Relaxed structures: Fe

The outermost plane of Fe on both faces of a (001) film of Fe was replaced by Mn, Co or Ru. The film has 7 atoms in its cell. They relaxed, at the in-plane lattice that an earlier step gave it.

A (001) film of Fe, about 10 Å thick, spin-polarized, relaxed in PBE (GPAW):
7
Lattice="2.8334 0 0 0 2.8334 0 0 0 21.5002" pbc="T T F"
Fe 1.417 1.417 6.448
Fe 0 0 7.85
Fe 1.417 1.417 9.321
Fe 0 0 10.75
Fe 1.417 1.417 12.179
Fe 0 0 13.65
Fe 1.417 1.417 15.052

A (001) film of Fe, about 10 Å thick, with Mn for the outermost Fe, spin-polarized, relaxed in PBE (GPAW):
7
Lattice="2.8334 0 0 0 2.8334 0 0 0 21.5732" pbc="T T F"
Mn 1.417 1.417 6.459
Fe 0 0 7.969
Fe 1.417 1.417 9.353
Fe 0 0 10.787
Fe 1.417 1.417 12.22
Fe 0 0 13.604
Mn 1.417 1.417 15.114

A (001) film of Fe, about 10 Å thick, with Co for the outermost Fe, spin-polarized, relaxed in PBE (GPAW):
7
Lattice="2.8334 0 0 0 2.8334 0 0 0 21.5732" pbc="T T F"
Co 1.417 1.417 6.557
Fe 0 0 7.861
Fe 1.417 1.417 9.367
Fe 0 0 10.787
Fe 1.417 1.417 12.207
Fe 0 0 13.712
Co 1.417 1.417 15.017

A (001) film of Fe, about 10 Å thick, with Ru for the outermost Fe, spin-polarized, relaxed in PBE (GPAW):
7
Lattice="2.8334 0 0 0 2.8334 0 0 0 21.5732" pbc="T T F"
Ru 1.417 1.417 6.412
Fe 0 0 7.873
Fe 1.417 1.417 9.344
Fe 0 0 10.787
Fe 1.417 1.417 12.229
Fe 0 0 13.7
Ru 1.417 1.417 15.161
